Relaxed structures: MnFePt3Ni3

In MnFePt3Ni3, a fraction x of the Pt atoms was replaced by Pd. Every composition used one cell of 16 atoms with 6 of these sites, and the atoms and the lattice relaxed.

MnFePt3Ni3 (Pmmm), spin-polarized, relaxed in PBEsol (VASP):
{"group": "Pmmm", "cell": {"a": 3.657, "b": 3.718, "c": 7.457}, "sites": [["Fe", "1c", 0, 0, 0.5], ["Mn", "1a", 0, 0, 0], ["Ni", "1h", 0.5, 0.5, 0.5], ["Ni", "2r", 0, 0.5, 0.2636], ["Pt", "1f", 0.5, 0.5, 0], ["Pt", "2s", 0.5, 0, 0.2633]]}

MnFePd2PtNi3 (Pmmm), spin-polarized, relaxed in PBEsol (VASP):
{"group": "Pmmm", "cell": {"a": 3.644, "b": 3.699, "c": 7.444}, "sites": [["Fe", "1c", 0, 0, 0.5], ["Mn", "1a", 0, 0, 0], ["Ni", "1h", 0.5, 0.5, 0.5], ["Ni", "2r", 0, 0.5, 0.2642], ["Pd", "2s", 0.5, 0, 0.2635], ["Pt", "1f", 0.5, 0.5, 0]]}

MnFePd3Ni3 (Pmmm), spin-polarized, relaxed in PBEsol (VASP):
{"group": "Pmmm", "cell": {"a": 3.653, "b": 3.691, "c": 7.422}, "sites": [["Fe", "1c", 0, 0, 0.5], ["Mn", "1a", 0, 0, 0], ["Ni", "1h", 0.5, 0.5, 0.5], ["Ni", "2r", 0, 0.5, 0.2668], ["Pd", "1f", 0.5, 0.5, 0], ["Pd", "2s", 0.5, 0, 0.2627]]}
